Relaxed structures from a DFT study of interstitial K in ZrO2 (Pca21)

They can include metastable forms and reference structures, such as a clean host or a free molecule. Learned potentials proposed many of the starting structures, and made any amorphous part.

A periodic cell (KO128Zr64, charge -3, atomic moments summing to 1.5 μB), relaxed in r2SCAN:
193
Lattice="0 10.1442 10.1948 0 10.1442 -10.1948 -10.5722 10.1442 0" pbc="T T T"
O -1.203 10.349 -8.921
O -3.885 15.037 -8.945
O -6.537 15.378 -8.893
O -9.168 20.091 -8.94
O -7.242 18.107 -8.371
O -1.955 13.062 -8.341
Zr -0.161 8.959 -7.683
Zr -5.46 14.004 -7.695
Zr -2.789 11.343 -7.644
Zr -8.116 16.421 -7.598
O -1.419 10.336 -6.376
O -4.087 15.004 -6.394
O -9.357 20.094 -6.399
O -6.752 15.342 -6.287
O -6.083 12.889 -6.066
O -0.729 7.939 -5.86
O -3.373 12.353 -5.763
O -0.722 13.039 -5.827
O -8.628 17.442 -5.801
O -3.362 17.393 -5.841
O -6.001 18.09 -5.83
O -8.629 22.463 -5.825
Zr -2.485 8.975 -5.116
Zr -2.472 14.055 -5.098
Zr -10.433 16.42 -5.074
Zr -5.124 16.392 -5.101
Zr -7.764 19.126 -5.108
Zr -10.41 21.477 -5.142
Zr -5.144 11.402 -5.048
Zr -7.353 13.936 -4.6
O -9.161 20.118 -3.868
O -6.491 20.498 -3.861
O -1.231 5.263 -3.835
O -3.86 9.92 -3.819
O -6.525 10.337 -3.834
O -1.219 10.332 -3.839
O -9.146 15.022 -3.813
O -3.833 15.066 -3.836
O -1.199 15.389 -3.826
O -3.866 20.125 -3.825
O -9.127 25.172 -3.834
O -6.481 15.601 -3.655
O -1.929 7.946 -3.305
O -9.854 17.429 -3.258
O -4.545 17.466 -3.317
O -1.938 18.112 -3.259
O -9.89 22.49 -3.347
O -7.208 23.184 -3.324
O -1.967 13.043 -3.247
O -7.254 18.173 -3.243
O -4.608 12.208 -3.118
Zr -2.808 6.271 -2.556
Zr -5.456 8.978 -2.573
Zr -0.155 8.979 -2.555
Zr -8.164 11.361 -2.578
O -7.374 13.268 -2.563
Zr -2.798 16.409 -2.556
Zr -5.463 19.12 -2.555
Zr -8.097 21.485 -2.605
Zr -0.149 3.92 -2.524
Zr -2.793 11.308 -2.548
Zr -5.416 13.995 -2.469
Zr -0.143 14.015 -2.537
Zr -8.103 16.431 -2.507
O -1.421 5.262 -1.291
O -4.043 9.924 -1.272
O -1.411 10.307 -1.288
O -6.691 10.375 -1.3
O -9.352 15.035 -1.253
O -4 15.07 -1.272
O -1.403 15.428 -1.291
O -9.325 20.123 -1.345
O -4.071 20.129 -1.274
O -6.698 20.554 -1.319
O -9.351 25.215 -1.297
O -6.675 15.464 -1.197
O -8.705 22.588 -0.92
O -5.995 18.101 -0.763
O -3.323 22.494 -0.758
O -5.964 23.194 -0.839
O -3.36 7.247 -0.711
O -0.736 7.941 -0.74
O -5.99 7.981 -0.716
O -3.325 12.302 -0.688
O -0.727 13.05 -0.719
O -8.67 17.398 -0.674
O -3.357 17.438 -0.736
O -0.698 18.114 -0.702
O -8.62 27.565 -0.736
O -0.695 2.958 -0.614
O -8.603 12.236 -0.521
O -5.877 13.102 -0.469
Zr -2.499 14.043 -0.053
Zr -7.759 24.153 -0.062
Zr -2.486 3.906 -0.009
Zr -5.144 6.261 -0.014
Zr -7.77 8.997 -0.032
Zr -2.487 8.973 -0.018
Zr -10.409 11.346 -0.034
Zr -5.119 11.31 0
Zr -7.741 14.016 -0.045
Zr -10.404 16.419 0.028
Zr -5.144 16.404 -0.023
Zr -2.485 19.125 -0.008
Zr -7.75 19.156 -0.021
Zr -10.363 21.452 0.003
Zr -5.114 21.529 -0.03
Zr -10.378 26.564 -0.032
O -1.264 15.456 1.237
O -9.474 19.762 1.177
O -6.281 20.327 1.188
O -1.262 5.271 1.267
O -3.916 9.918 1.274
O -6.534 10.34 1.26
O -1.338 10.377 1.279
O -9.157 14.994 1.267
O -3.885 15.013 1.269
O -6.531 15.44 1.297
O -3.781 20.119 1.294
O -9.145 25.111 1.267
O -7.11 22.947 1.513
O -4.61 7.243 1.828
O -1.974 7.956 1.826
O -1.99 13.051 1.831
O -4.601 17.393 1.813
O -1.947 18.102 1.826
O -9.843 22.426 1.762
O -4.508 22.509 1.767
O -9.845 27.571 1.766
O -9.92 12.3 1.892
O -4.605 12.281 1.901
O -7.265 13.066 1.892
O -9.962 17.292 1.943
O -7.273 18.148 1.897
Zr -8.066 21.048 2.121
Zr -0.304 14.077 2.449
Zr -0.166 3.903 2.523
Zr -2.832 6.239 2.53
Zr -5.479 8.956 2.531
Zr -8.118 11.338 2.51
Zr -2.83 11.297 2.53
Zr -5.476 14.034 2.512
Zr -8.119 16.417 2.537
Zr -2.846 16.401 2.533
Zr -0.26 8.958 2.575
Zr -5.382 19.09 2.593
K -8.455 23.412 3.42
O -6.721 20.437 3.739
O -9.627 25.448 3.656
O -1.429 5.28 3.819
O -4.086 9.948 3.822
O -6.717 10.342 3.798
O -1.465 10.304 3.841
O -9.362 15.024 3.828
O -4.127 15.036 3.817
O -1.552 15.327 3.799
O -6.736 15.425 3.83
O -4.055 20.138 3.839
O -9.354 20.249 3.781
O -3.382 17.431 4.343
O -0.721 7.964 4.441
O -3.298 12.319 4.383
O -5.972 13.049 4.379
O -0.515 13.011 4.358
O -8.65 17.441 4.403
O -5.995 18.111 4.414
Zr -2.514 8.948 5.104
Zr -5.124 11.34 5.068
Zr -7.774 14.034 5.066
Zr -2.501 14.019 5.11
Zr -10.402 16.396 5.093
Zr -5.149 16.404 5.084
Zr -7.772 19.172 5.055
Zr -10.389 21.452 5.235
O -8.414 22.256 5.524
O -3.851 15.046 6.348
O -1.253 10.329 6.374
O -6.508 15.421 6.365
O -9.237 19.952 6.38
O -4.554 12.362 6.878
O -1.935 13.045 6.91
O -4.585 17.396 6.939
O -7.224 18.119 6.923
O -9.9 17.35 6.97
O -10.09 22.314 7.319
Zr -0.166 8.941 7.644
Zr -2.804 11.334 7.627
Zr -5.444 14.047 7.598
Zr -8.091 16.42 7.62
O -1.423 10.34 8.916
O -4.07 15.039 8.9
O -6.704 15.43 8.916
O -9.325 20.083 8.904

A periodic cell (KO128Zr64, charge -2, atomic moments summing to 0.9 μB), relaxed in r2SCAN:
193
Lattice="0 10.1442 10.1948 0 10.1442 -10.1948 -10.5722 10.1442 0" pbc="T T T"
O -1.225 10.363 -8.947
O -3.869 15.031 -8.911
O -6.491 15.397 -8.907
O -9.16 20.116 -8.918
O -7.242 18.131 -8.388
O -1.966 13.062 -8.328
Zr -0.166 8.99 -7.669
Zr -2.808 11.336 -7.67
Zr -5.441 14.051 -7.647
Zr -8.045 16.442 -7.602
O -1.436 10.348 -6.389
O -4.058 15.015 -6.362
O -6.681 15.388 -6.368
O -9.374 20.119 -6.385
O -3.38 17.41 -5.862
O -0.707 7.974 -5.813
O -3.356 12.33 -5.819
O -6.017 13.006 -5.776
O -0.711 13.047 -5.825
O -8.657 17.451 -5.808
O -6.028 18.077 -5.848
O -8.632 22.484 -5.818
Zr -2.475 8.969 -5.122
Zr -5.109 11.312 -5.098
Zr -2.482 14.036 -5.119
Zr -10.419 16.41 -5.085
Zr -5.142 16.386 -5.118
Zr -7.778 19.115 -5.114
Zr -10.423 21.485 -5.134
Zr -7.774 13.927 -5.013
O -1.22 10.341 -3.856
O -9.167 20.088 -3.853
O -1.265 5.336 -3.798
O -3.844 9.967 -3.833
O -6.469 10.303 -3.834
O -9.189 14.988 -3.783
O -3.86 15.041 -3.824
O -6.51 15.44 -3.817
O -1.219 15.394 -3.824
O -3.877 20.107 -3.828
O -6.495 20.451 -3.841
O -9.129 25.148 -3.809
O -7.18 23.133 -3.363
O -1.945 7.974 -3.28
O -1.949 13.03 -3.308
O -9.854 17.393 -3.263
O -4.567 17.418 -3.291
O -7.226 18.104 -3.257
O -1.924 18.092 -3.255
O -9.875 22.469 -3.32
O -4.596 12.33 -3.249
O -7.222 13.158 -3.098
Zr -2.825 6.267 -2.557
Zr -5.443 8.954 -2.559
Zr -0.172 8.957 -2.594
Zr -2.798 11.339 -2.567
Zr -0.161 14.026 -2.564
Zr -8.087 16.387 -2.556
Zr -5.448 19.099 -2.553
Zr -8.074 21.454 -2.635
Zr -0.22 3.941 -2.513
Zr -8.073 11.383 -2.538
Zr -5.426 14.064 -2.538
Zr -2.793 16.393 -2.545
O -1.436 5.281 -1.261
O -4.045 9.955 -1.298
O -6.663 10.324 -1.286
O -1.409 10.317 -1.338
O -9.35 15.034 -1.253
O -4.045 15.04 -1.26
O -6.684 15.444 -1.261
O -1.429 15.402 -1.274
O -9.327 20.066 -1.304
O -4.054 20.108 -1.289
O -6.711 20.477 -1.295
O -6.761 25.509 -1.256
O -9.398 25.171 -1.247
O -8.618 22.492 -0.95
O -0.701 7.945 -0.772
O -0.768 12.988 -0.827
O -3.37 7.269 -0.733
O -6.01 7.942 -0.737
O -3.348 12.32 -0.706
O -5.961 13.066 -0.681
O -8.623 17.401 -0.711
O -3.353 17.426 -0.729
O -5.991 18.12 -0.71
O -0.717 18.132 -0.721
O -3.337 22.464 -0.703
O -6.011 23.159 -0.747
O -8.637 27.574 -0.742
O -0.698 2.968 -0.595
O -8.57 12.313 -0.562
Zr -5.146 11.32 -0.054
Zr -10.362 21.487 -0.127
Zr -2.493 3.887 0.005
Zr -5.154 6.248 -0.004
Zr -7.784 8.997 -0.027
Zr -2.454 8.969 -0.041
Zr -10.388 11.361 -0.035
Zr -2.452 14.015 0.026
Zr -7.752 14.053 0.009
Zr -10.414 16.403 -0.005
Zr -5.11 16.411 -0.013
Zr -7.772 19.11 -0.013
Zr -2.475 19.134 -0.018
Zr -5.114 21.489 -0.029
Zr -10.397 26.602 -0.019
Zr -7.86 24.095 0.053
O -3.917 9.908 1.243
O -1.214 10.337 1.187
O -1.231 15.463 1.242
O -6.473 20.456 1.242
O -1.221 5.265 1.277
O -6.528 10.366 1.263
O -9.146 15.035 1.286
O -3.862 15.035 1.275
O -6.502 15.444 1.282
O -3.861 20.1 1.265
O -9.17 20.187 1.291
O -9.623 22.828 1.325
O -9.079 25.33 1.281
O -1.91 7.889 1.729
O -4.598 7.254 1.827
O -4.635 12.342 1.794
O -9.849 17.395 1.806
O -4.583 17.403 1.823
O -7.239 18.127 1.836
O -1.957 18.131 1.831
O -4.566 22.478 1.823
O -7.101 23.134 1.759
O -9.874 27.601 1.823
O -9.899 12.325 1.87
O -1.914 13.043 1.873
O -7.241 13.088 1.875
Zr -0.168 3.899 2.535
Zr -2.813 6.252 2.531
Zr -5.491 8.959 2.527
Zr -2.983 11.298 2.501
Zr -8.107 11.352 2.524
Zr -5.449 14.07 2.532
Zr -0.053 14.258 2.531
Zr -8.087 16.409 2.549
Zr -2.802 16.411 2.541
Zr -5.431 19.101 2.533
Zr -7.991 21.467 2.482
Zr -0.216 8.857 2.597
K -0.276 11.633 2.972
O -1.758 9.995 3.624
O -1.427 5.268 3.821
O -4.238 10.012 3.822
O -6.776 10.341 3.819
O -9.347 15.028 3.826
O -4.059 15.04 3.818
O -6.698 15.421 3.824
O -1.413 15.44 3.824
O -4.059 20.096 3.813
O -6.68 20.503 3.802
O -9.302 20.099 3.906
O -9.302 25.268 3.874
O -8.74 22.687 3.971
O -5.971 13.052 4.345
O -0.704 7.898 4.395
O -3.307 12.316 4.374
O -8.627 17.395 4.38
O -3.355 17.414 4.363
O -5.991 18.104 4.356
O -0.583 13.191 4.801
Zr -2.539 8.936 5.124
Zr -5.162 11.364 5.11
Zr -7.76 14.038 5.074
Zr -2.444 14.024 5.121
Zr -10.392 16.38 5.117
Zr -5.118 16.397 5.089
Zr -7.757 19.117 5.088
Zr -10.005 21.637 5.427
O -1.203 10.354 6.308
O -3.876 15.031 6.372
O -6.502 15.401 6.375
O -9.13 19.985 6.488
O -4.58 12.331 6.933
O -9.881 17.37 6.947
O -4.57 17.412 6.898
O -7.201 18.067 6.912
O -2.014 13.111 7.058
O -9.997 22.382 7.388
Zr -0.164 8.987 7.618
Zr -2.782 11.325 7.61
Zr -5.465 14.034 7.649
Zr -8.09 16.396 7.656
O -1.411 10.359 8.898
O -4.088 15.035 8.925
O -9.335 20.094 8.958

A periodic cell (KO128Zr64, atomic moments summing to 0.7 μB), relaxed in r2SCAN:
193
Lattice="0 10.1442 10.1948 0 10.1442 -10.1948 -10.5722 10.1442 0" pbc="T T T"
O -1.191 10.342 -8.911
O -3.856 15.022 -8.917
O -6.488 15.401 -8.928
O -9.081 20.171 -8.815
O -1.922 13.036 -8.364
O -7.229 18.048 -8.338
Zr -5.437 14.029 -7.66
Zr -0.165 8.947 -7.636
Zr -2.797 11.327 -7.644
Zr -8.086 16.366 -7.646
O -1.453 10.319 -6.356
O -4.058 15.039 -6.377
O -6.697 15.394 -6.385
O -9.434 19.961 -6.178
O -0.745 7.906 -5.854
O -3.336 12.335 -5.813
O -5.976 13.031 -5.816
O -0.673 13.081 -5.821
O -8.621 17.354 -5.782
O -3.364 17.426 -5.845
O -6.01 18.094 -5.792
O -8.58 22.316 -5.162
Zr -2.494 8.942 -5.109
Zr -5.125 11.322 -5.113
Zr -7.761 14.028 -5.121
Zr -2.471 14.049 -5.12
Zr -10.417 16.378 -5.13
Zr -5.121 16.396 -5.103
Zr -7.769 19.102 -5.086
Zr -10.512 21.512 -4.945
O -9.151 15.016 -3.856
O -6.506 15.41 -3.851
O -1.21 5.238 -3.831
O -3.883 9.95 -3.842
O -6.522 10.348 -3.832
O -1.28 10.27 -3.794
O -3.858 15.026 -3.825
O -1.234 15.413 -3.825
O -3.855 20.097 -3.827
O -6.51 20.492 -3.821
O -9.153 25.144 -3.842
O -9.174 20.056 -3.735
O -1.92 7.928 -3.28
O -4.571 12.317 -3.258
O -1.915 12.999 -3.326
O -7.214 13.051 -3.283
O -9.879 17.406 -3.299
O -4.572 17.412 -3.275
O -7.205 18.139 -3.261
O -1.925 18.111 -3.257
O -7.244 23.253 -3.109
O -9.987 22.397 -3.007
Zr -8.117 16.468 -2.665
Zr -0.174 3.86 -2.579
Zr -5.487 8.946 -2.575
Zr -8.093 11.342 -2.58
Zr -2.783 11.305 -2.597
Zr -5.429 14.022 -2.577
Zr -2.809 16.41 -2.561
Zr -8.111 21.497 -2.562
Zr -2.792 6.253 -2.548
Zr -0.14 8.97 -2.543
Zr -0.163 14.054 -2.527
Zr -5.432 19.124 -2.542
O -9.38 15.134 -1.367
O -6.683 15.525 -1.368
O -1.416 5.26 -1.277
O -4.014 9.901 -1.312
O -6.71 10.392 -1.266
O -1.407 10.351 -1.269
O -4.068 15.036 -1.272
O -1.417 15.424 -1.282
O -4.038 20.087 -1.271
O -6.695 20.492 -1.284
O -9.335 25.176 -1.28
O -9.338 20.085 -1.228
O -8.72 12.522 -0.885
O -6.014 7.912 -0.801
O -3.315 12.344 -0.765
O -0.723 2.884 -0.747
O -3.325 7.246 -0.709
O -0.684 7.975 -0.722
O -6.022 13.072 -0.75
O -0.699 13.083 -0.654
O -8.616 17.403 -0.743
O -3.34 17.393 -0.707
O -5.959 18.12 -0.704
O -0.689 18.105 -0.718
O -3.315 22.453 -0.692
O -5.939 23.195 -0.672
O -8.626 27.544 -0.727
O -8.595 22.45 -0.646
Zr -7.843 14.306 -0.268
Zr -4.955 11.269 -0.098
Zr -2.486 3.889 -0.014
Zr -5.116 6.247 -0.032
Zr -2.441 8.955 0
Zr -10.423 11.341 0
Zr -2.479 14.071 -0.004
Zr -10.426 16.441 -0.013
Zr -5.105 16.403 0.017
Zr -7.753 19.113 -0.016
Zr -2.469 19.102 -0.005
Zr -10.393 21.49 -0.014
Zr -5.11 21.471 -0.005
Zr -7.737 24.171 -0.018
Zr -10.386 26.546 -0.008
Zr -7.74 8.915 0.063
K -7.333 11.967 0.934
O -6.184 9.992 1.088
O -9.14 15.038 1.192
O -6.534 15.22 1.223
O -1.227 5.284 1.262
O -3.707 10.051 1.251
O -1.142 10.321 1.29
O -3.852 15.045 1.288
O -1.213 15.414 1.269
O -9.111 20.09 1.298
O -3.839 20.092 1.28
O -6.485 20.462 1.274
O -9.143 25.166 1.26
O -4.553 7.277 1.787
O -1.907 7.955 1.824
O -4.757 12.334 1.815
O -9.826 12.441 1.75
O -1.986 13.046 1.826
O -9.85 17.39 1.815
O -4.581 17.388 1.83
O -7.19 18.042 1.807
O -1.929 18.108 1.817
O -4.572 22.466 1.839
O -7.214 23.184 1.841
O -9.859 27.554 1.822
O -9.873 22.468 1.852
Zr -0.186 3.944 2.526
Zr -2.807 6.265 2.527
Zr -0.126 8.953 2.547
Zr -0.16 14.025 2.526
Zr -8.076 16.365 2.535
Zr -2.788 16.399 2.537
Zr -5.441 19.107 2.543
Zr -8.079 21.479 2.534
Zr -5.405 8.926 2.588
Zr -2.763 11.339 2.575
Zr -5.442 14.038 2.698
O -7.424 13.258 2.942
Zr -8.505 11.451 3.107
O -1.421 5.29 3.813
O -4.052 9.966 3.821
O -1.417 10.322 3.822
O -6.75 10.361 3.797
O -9.345 15.038 3.804
O -4.024 15.039 3.835
O -1.42 15.39 3.816
O -6.613 15.564 3.831
O -9.346 20.099 3.834
O -4.073 20.11 3.814
O -6.71 20.484 3.811
O -9.359 25.147 3.802
O -0.717 13.011 4.349
O -0.699 7.956 4.388
O -3.337 12.33 4.367
O -8.635 17.408 4.351
O -3.36 17.407 4.35
O -5.964 18.163 4.41
O -8.625 22.465 4.376
O -5.772 13.19 4.752
Zr -2.463 8.954 5.095
Zr -5.109 11.32 5.132
Zr -7.684 14.04 5.069
Zr -2.478 14.037 5.09
Zr -10.397 16.394 5.096
Zr -5.11 16.431 5.104
Zr -7.768 19.104 5.078
Zr -10.407 21.468 5.08
O -1.207 10.328 6.378
O -3.853 15.037 6.377
O -6.523 15.433 6.365
O -9.148 20.089 6.389
O -1.937 13.021 6.914
O -9.858 17.395 6.927
O -4.567 17.416 6.932
O -7.23 18.099 6.898
O -9.871 22.478 6.864
O -4.566 12.271 7.021
Zr -5.444 14.019 7.617
Zr -8.079 16.376 7.629
Zr -0.136 8.963 7.653
Zr -2.786 11.316 7.655
O -1.401 10.33 8.934
O -4.054 15.017 8.919
O -6.688 15.403 8.913
O -9.334 20.151 8.966

A periodic cell (KO64Zr32, charge +1), relaxed in r2SCAN:
97
Lattice="10.5722 0 0 5.2861 -10.1442 0 5.2861 0 -10.1948" pbc="T T T"
Zr 10.726 -3.867 -10.162
Zr 18.528 -6.297 -10.069
O 11.996 -0.178 -8.956
O 14.667 -9.943 -8.942
O 19.938 -9.932 -8.942
O 12.007 -5.266 -8.932
O 17.228 -5.212 -8.91
O 9.336 -4.886 -8.892
O 14.631 -4.849 -8.926
O 6.744 -0.166 -8.926
O 16.662 -7.886 -8.523
O 13.918 -7.227 -8.493
O 11.317 -2.934 -8.357
O 6.01 -2.843 -8.412
O 8.663 -2.231 -8.425
O 13.931 -2.183 -8.381
O 11.297 -7.975 -8.34
O 8.596 -7.211 -8.221
Zr 18.351 -8.967 -7.653
Zr 10.443 -6.253 -7.696
Zr 15.664 -6.278 -7.739
Zr 7.749 -3.898 -7.664
Zr 10.389 -1.253 -7.747
Zr 5.148 -1.157 -7.68
Zr 13.119 -8.884 -7.639
Zr 13.103 -3.904 -7.645
O 14.398 -10.135 -6.453
O 11.824 -0.316 -6.469
O 9.149 -9.96 -6.385
O 6.498 -5.295 -6.392
O 11.799 -5.274 -6.375
O 9.201 -4.826 -6.383
O 6.505 -0.182 -6.387
O 14.458 -5.021 -6.313
O 14.99 -7.671 -6.246
O 7.213 -2.878 -5.893
O 4.602 -2.186 -5.852
O 12.49 -7.964 -5.819
O 17.746 -8.032 -5.78
O 9.92 -7.253 -5.832
O 12.584 -2.928 -5.807
O 9.906 -2.191 -5.83
Zr 15.965 -9.279 -5.302
Zr 8.27 -6.212 -5.152
Zr 10.73 -8.992 -5.128
Zr 13.263 -6.259 -5.089
Zr 10.775 -3.856 -5.106
Zr 8.054 -1.233 -5.125
Zr 13.414 -1.203 -5.104
Zr 5.48 -3.811 -5.046
K 16.148 -6.685 -4.611
O 14.632 -9.97 -3.895
O 6.975 -5.013 -3.926
O 6.71 -0.184 -3.851
O 11.983 -0.162 -3.885
O 9.356 -9.958 -3.84
O 12.055 -5.245 -3.805
O 9.493 -4.919 -3.836
O 14.709 -4.866 -3.707
O 11.3 -7.945 -3.321
O 13.958 -7.282 -3.324
O 8.603 -7.248 -3.299
O 11.325 -2.856 -3.276
O 6.038 -2.799 -3.295
O 3.378 -2.181 -3.288
O 8.685 -2.183 -3.319
O 5.893 -8.075 -2.731
Zr 13.058 -8.98 -2.6
Zr 10.435 -1.159 -2.58
Zr 5.128 -1.149 -2.563
Zr 7.762 -8.939 -2.541
Zr 10.447 -6.269 -2.542
Zr 13.083 -3.873 -2.537
Zr 7.83 -3.827 -2.532
Zr 4.96 -6.329 -2.151
O 9.161 -9.947 -1.29
O 14.465 -9.937 -1.311
O 6.471 -5.234 -1.291
O 11.76 -5.244 -1.264
O 9.151 -4.87 -1.289
O 1.276 -0.26 -1.285
O 6.532 -0.183 -1.304
O 3.753 -4.925 -1.15
O 12.519 -7.941 -0.816
O 9.872 -7.257 -0.761
O 9.85 -2.175 -0.777
O 1.938 -2.88 -0.727
O 7.21 -2.866 -0.702
O 4.582 -2.195 -0.742
O 7.287 -7.996 -0.612
O 4.517 -7.24 -0.427
Zr 5.527 -9.01 -0.023
Zr 10.745 -8.965 -0.049
Zr 8.094 -6.237 -0.046
Zr 10.728 -3.846 -0.032
Zr 2.809 -1.175 -0.023
Zr 8.104 -1.164 -0.017

A periodic cell (KO64Zr32, charge +1), relaxed in HSE06:
97
Lattice="10.5722 0 0 5.2861 -10.1442 0 5.2861 0 -10.1948" pbc="T T T"
Zr 10.721 -8.937 -10.191
Zr 8.126 -1.236 -10.125
K 13.839 -8.369 -9.34
O 9.716 -0.181 -9.106
O 12.002 -5.252 -9.024
O 14.616 -5.049 -8.996
O 9.364 -4.891 -8.969
O 12.199 -0.106 -8.953
O 20.049 -9.991 -8.906
O 17.302 -5.243 -8.942
O 6.856 -0.132 -8.804
O 11.324 -2.879 -8.462
O 16.402 -7.952 -8.415
O 11.333 -7.89 -8.396
O 8.64 -7.273 -8.426
O 6.008 -2.869 -8.417
O 8.663 -2.272 -8.382
O 13.98 -2.257 -8.417
Zr 10.388 -6.216 -7.698
Zr 7.758 -3.903 -7.672
Zr 13.058 -3.927 -7.698
Zr 18.364 -8.938 -7.629
Zr 10.469 -1.264 -7.619
Zr 5.132 -1.205 -7.625
Zr 15.703 -6.262 -7.542
O 13.749 -7.064 -7.335
Zr 12.738 -8.858 -7.127
O 9.045 -9.974 -6.35
O 14.335 -9.94 -6.418
O 6.512 -5.223 -6.394
O 11.785 -5.241 -6.433
O 9.144 -4.89 -6.413
O 14.496 -4.747 -6.393
O 11.743 -0.159 -6.378
O 6.3 -0.118 -6.215
O 7.201 -7.915 -5.891
O 9.856 -7.279 -5.919
O 12.445 -2.854 -5.933
O 7.177 -2.828 -5.872
O 4.543 -2.171 -5.836
O 9.819 -2.204 -5.81
O 15.33 -7.119 -5.516
O 12.375 -8.005 -5.361
Zr 13.45 -6.241 -5.187
Zr 16.042 -8.948 -5.076
Zr 8.094 -6.24 -5.141
Zr 5.429 -3.865 -5.127
Zr 10.739 -3.901 -5.117
Zr 8.072 -1.198 -5.073
Zr 13.334 -1.227 -5.119
Zr 10.525 -8.89 -4.881
O 12 -5.275 -3.874
O 6.719 -5.248 -3.875
O 9.343 -4.907 -3.874
O 14.627 -4.89 -3.86
O 9.276 -10.038 -3.77
O 14.646 -9.956 -3.846
O 6.683 -0.196 -3.785
O 11.989 -0.186 -3.813
O 8.72 -7.363 -3.443
O 6.022 -7.986 -3.273
O 6.006 -2.852 -3.333
O 11.292 -2.872 -3.32
O 3.356 -2.248 -3.335
O 8.664 -2.153 -3.296
O 13.903 -7.244 -3.24
O 11.2 -8.046 -3.045
Zr 7.743 -3.819 -2.668
Zr 13.084 -8.976 -2.601
Zr 5.091 -6.296 -2.625
Zr 10.425 -6.25 -2.557
Zr 13.053 -3.911 -2.584
Zr 5.099 -1.21 -2.558
Zr 7.755 -8.955 -2.542
Zr 10.447 -1.171 -2.546
O 6.478 -5.159 -1.395
O 9.169 -4.775 -1.397
O 14.458 -9.956 -1.285
O 11.791 -5.26 -1.297
O 3.86 -4.909 -1.318
O 6.573 -0.274 -1.29
O 9.152 -9.914 -1.247
O 1.235 -0.132 -1.224
O 7.159 -7.755 -0.882
O 9.811 -7.188 -0.763
O 7.251 -2.9 -0.761
O 4.548 -2.24 -0.831
O 9.915 -2.19 -0.753
O 12.571 -7.974 -0.73
O 4.589 -7.258 -0.744
O 1.946 -2.895 -0.747
Zr 8.015 -5.965 -0.272
Zr 10.943 -9.038 -0.11
Zr 5.426 -3.858 -0.058
Zr 13.393 -6.241 -0.037
Zr 10.779 -3.889 -0.004
Zr 8.163 -1.226 -0.017

A periodic cell (KO64Zr32, charge -1, net moment 2 μB), relaxed in HSE06:
97
Lattice="10.5722 0 0 5.2861 -10.1442 0 5.2861 0 -10.1948" pbc="T T T"
Zr 16.038 -3.865 -10.189
Zr 13.388 -1.202 -10.174
Zr 10.565 -8.961 -10.139
Zr 10.697 -3.845 -10.145
Zr 8.126 -1.276 -10.129
K 13.3 -8.676 -10.035
O 14.762 -10.071 -8.877
O 19.935 -9.993 -8.871
O 17.271 -5.251 -8.902
O 11.954 -5.219 -8.886
O 9.339 -4.907 -8.902
O 14.643 -4.833 -8.907
O 12.063 -0.172 -8.91
O 6.734 -0.235 -8.801
O 11.324 -7.92 -8.421
O 16.587 -7.94 -8.411
O 8.666 -7.301 -8.414
O 6.032 -2.878 -8.377
O 11.325 -2.855 -8.365
O 8.691 -2.289 -8.392
O 13.95 -2.205 -8.339
O 13.889 -7.192 -8.248
Zr 10.418 -6.255 -7.654
Zr 15.655 -6.284 -7.657
Zr 18.352 -8.95 -7.631
Zr 7.751 -3.924 -7.618
Zr 13.064 -3.887 -7.614
Zr 5.153 -1.199 -7.614
Zr 10.438 -1.22 -7.608
Zr 13.02 -8.931 -7.406
O 9.127 -9.986 -6.356
O 9.14 -4.91 -6.362
O 11.793 -0.198 -6.375
O 14.4 -10.028 -6.327
O 6.479 -5.261 -6.348
O 11.79 -5.258 -6.347
O 14.442 -4.893 -6.338
O 6.453 -0.138 -6.286
O 7.211 -7.936 -5.897
O 9.86 -7.298 -5.908
O 15.101 -7.336 -5.884
O 7.227 -2.873 -5.832
O 12.508 -2.886 -5.817
O 4.59 -2.227 -5.821
O 9.862 -2.229 -5.8
O 12.472 -7.93 -5.717
Zr 16.021 -8.993 -5.141
Zr 8.102 -6.266 -5.11
Zr 5.456 -3.912 -5.058
Zr 10.751 -3.903 -5.065
Zr 13.402 -1.214 -5.092
Zr 10.679 -8.928 -5.029
Zr 13.449 -6.239 -5.035
Zr 8.091 -1.224 -5.028
O 9.373 -10.016 -3.84
O 14.672 -9.975 -3.804
O 6.788 -5.253 -3.794
O 12.043 -5.255 -3.801
O 9.386 -4.904 -3.82
O 14.711 -4.927 -3.792
O 11.985 -0.254 -3.823
O 6.731 -0.166 -3.795
O 5.998 -7.947 -3.505
O 8.765 -7.331 -3.443
O 13.992 -7.285 -3.255
O 11.299 -2.886 -3.251
O 6.052 -2.832 -3.316
O 3.393 -2.245 -3.301
O 11.305 -7.948 -3.238
O 8.687 -2.173 -3.247
Zr 7.723 -8.91 -2.665
Zr 13.074 -8.954 -2.561
Zr 7.762 -3.84 -2.558
Zr 10.396 -6.269 -2.514
Zr 13.094 -3.915 -2.543
Zr 5.126 -1.164 -2.536
Zr 10.465 -1.166 -2.516
Zr 5.279 -6.379 -2.415
O 9.181 -10.021 -1.317
O 14.408 -9.971 -1.263
O 6.937 -7.398 -1.336
O 11.784 -5.245 -1.255
O 6.438 -5.019 -1.277
O 9.19 -4.795 -1.308
O 6.539 -0.202 -1.27
O 3.836 -4.901 -1.242
O 1.209 -0.025 -1.229
O 12.5 -7.93 -0.764
O 1.933 -2.864 -0.753
O 4.488 -7.265 -0.689
O 9.805 -7.247 -0.737
O 7.242 -2.825 -0.714
O 4.576 -2.213 -0.749
O 9.917 -2.146 -0.682
Zr 10.84 -8.988 -0.007
Zr 13.345 -6.233 -0.001
Zr 8.045 -6.015 -0.037
